Relaxed structures: Mo2SSe3

The amount of Nb in Mo2SSe3 was varied, by putting it in place of one Mo atom (next to 6 Se) in cells of 24 and 12 atoms. In each cell the atoms and the lattice relaxed.

Nb substituting for Mo (next to 6 Se) in Mo2SSe3 (P3m1), 12.5% Nb, spin-polarized, relaxed in r2SCAN+D3(BJ) (VASP):
{"group": "P3m1", "cell": {"a": 6.583, "c": 12.704}, "sites": [["Mo", "1a", 0, 0, 0.2577], ["Mo", "3d", 0, 0.5, 0.2575], ["Mo", "3d", 0.1674, 0.3347, 0.747], ["Nb", "1c", "2/3", "1/3", 0.747], ["S", "1c", "2/3", "1/3", 0.3754], ["S", "3d", 0.1668, 0.3335, 0.3754], ["Se", "1a", 0, 0, 0.6173], ["Se", "1a", 0, 0, 0.8768], ["Se", "1c", "2/3", "1/3", 0.1257], ["Se", "3d", 0.0039, 0.5019, 0.615], ["Se", "3d", 0.004, 0.502, 0.8793], ["Se", "3d", 0.1666, 0.3332, 0.1258]]}

Nb substituting for Mo (next to 6 Se) in Mo2SSe3 (P3m1), 12.5% Nb, spin-polarized, relaxed in PBE+D3(BJ) (VASP):
{"group": "P3m1", "cell": {"a": 6.531, "c": 12.45}, "sites": [["Mo", "1a", 0, 0, 0.2577], ["Mo", "3d", 0, 0.5, 0.2575], ["Mo", "3d", 0.1673, 0.3347, 0.7474], ["Nb", "1c", "2/3", "1/3", 0.7474], ["S", "1c", "2/3", "1/3", 0.3786], ["S", "3d", 0.1668, 0.3335, 0.3787], ["Se", "1a", 0, 0, 0.6134], ["Se", "1a", 0, 0, 0.8815], ["Se", "1c", "2/3", "1/3", 0.1214], ["Se", "3d", 0.0038, 0.5019, 0.611], ["Se", "3d", 0.0039, 0.5019, 0.884], ["Se", "3d", 0.1666, 0.3332, 0.1214]]}

Nb substituting for Mo (next to 6 Se) in Mo2SSe3 (P3m1), 25% Nb, spin-polarized, relaxed in r2SCAN+D3(BJ) (VASP):
12
Lattice="3.3075 0 0 -1.6537 2.8644 0 0 0 25.529" pbc="T T T"
Se 0 0 1.604
Mo 1.654 0.955 3.273
S 0 0 4.768
Se 1.654 0.955 7.826
Nb 0 0 9.539
Se 1.654 0.955 11.26
Se 0 0 14.398
Mo 1.654 0.955 16.067
S 0 0 17.561
Se 1.654 0.955 20.638
Mo 0 0 22.293
Se 1.654 0.955 23.948

Nb substituting for Mo (next to 6 Se) in Mo2SSe3 (P3m1), 25% Nb, spin-polarized, relaxed in PBE+D3(BJ) (VASP):
12
Lattice="3.2783 0 0 -1.6392 2.8391 0 0 0 24.9996" pbc="T T T"
Se 0 0 1.515
Mo 1.639 0.946 3.204
S 0 0 4.71
Se 1.639 0.946 7.615
Nb 0 0 9.351
Se 1.639 0.946 11.09
Se 0 0 14.043
Mo 1.639 0.946 15.733
S 0 0 17.238
Se 1.639 0.946 20.158
Mo 0 0 21.833
Se 1.639 0.946 23.507
